Relaxed structures: Pd2InSb

One point defect at a time was put into Pd2InSb: Pd-on-In antisite; Sb vacancy. The perfect cell has 32 atoms. Its lattice was held, and the atoms relaxed.

Pd2InSb (P4/mmm), relaxed in PBEsol (Quantum ESPRESSO):
{"group": "P4/mmm", "cell": {"a": 4.652, "c": 3.341}, "sites": [["In", "1a", 0, 0, 0], ["Pd", "2e", 0, 0.5, 0.5], ["Sb", "1c", 0.5, 0.5, 0]]}

A neutral Pd-on-In antisite in Pd2InSb (P4/mmm), 32-atom cell, relaxed in PBEsol (Quantum ESPRESSO):
{"group": "I4/mmm", "cell": {"a": 9.303, "c": 13.365}, "sites": [["In", "2b", 0, 0, 0.5], ["In", "4c", 0, 0.5, 0], ["In", "4d", 0, 0.5, 0.25], ["In", "4e", 0, 0, 0.2387], ["Pd", "2a", 0, 0, 0], ["Pd", "16n", 0, 0.2464, 0.3775], ["Pd", "16n", 0, 0.2583, 0.1273], ["Sb", "8f", 0.25, 0.25, 0.25], ["Sb", "8h", 0.2372, 0.2372, 0]]}

A neutral Sb vacancy in Pd2InSb (P4/mmm), 32-atom cell, relaxed in PBEsol (Quantum ESPRESSO):
{"group": "I4/mmm", "cell": {"a": 9.303, "c": 13.365}, "sites": [["In", "8f", 0.25, 0.25, 0.25], ["In", "8h", 0.2365, 0.2365, 0], ["Pd", "16n", 0, 0.2411, 0.3779], ["Pd", "16n", 0, 0.2507, 0.1272], ["Sb", "2b", 0, 0, 0.5], ["Sb", "4c", 0, 0.5, 0], ["Sb", "4d", 0, 0.5, 0.25], ["Sb", "4e", 0, 0, 0.2369]]}
